Crystal record: W2CrO9 (P-3m1)

W2CrO9 was modelled from W2MoO9 (P-3m1; itself made from WO3 by substitution) by replacing Mo by Cr.

How was it computed?
The geometry is from PBEsol (VASP, 520 eV cutoff) under symmetry constraints. Values from the machine-learned potential MACE-MPA-0 follow a separate relaxation.

Computing times, on virtual CPUs of a shared server
Method | k-points | One run
PBEsol (VASP) | 7×7×5 | 2.2 min on 4 CPUs
MACE-MPA-0 | n/a | under 1 s on 1 CPU
One run is the wall time to compute the 12-atom cell from scratch, at fixed geometry with those k-points, plus any analysis of its bands, orbitals and charges, which differs between methods.

A machine-learned potential finds that this structure, once disturbed, distorts and gains at least 18 meV per atom. The density of states is a broadened average over interpolated bands, and can be 20% or more from the value at the Fermi level itself. The orbitals' densities at the program's own Fermi level add up to more than the PBEsol density of states. Two such values in three are over 10% too low, and some by half. The properties listed below are for a state with no moment on Cr.

Where are the atoms?
{"space_group": "P-3m1 (No. 164)", "abc_angstrom": [5.276, 5.276, 6.474], "angles": [90, 90, 120], "sites": [["O", "3e", 0, 0.5, 0], ["O", "6i", 0.1618, 0.3235, 0.3406], ["Cr", "1b", 0, 0, 0.5], ["W", "2d", 0.3333, 0.6667, 0.1757]]}

What is known of its stability?
At 0 K, MACE-MPA-0 finds it unstable, with imaginary vibration at the zone centre (down to 338i cm⁻¹).

What does the calculation predict?
Property | PBEsol | MACE-MPA-0
Formation energy (eV/atom) | −1.881 | n/a
Volume per atom (Å³) | 13.01 | 13.88
Density of states within 0.4 eV of E_F (states/eV per atom) | 0.39 | n/a

It has no band gap in PBEsol, and the states at the Fermi level are mainly O p and Cr d.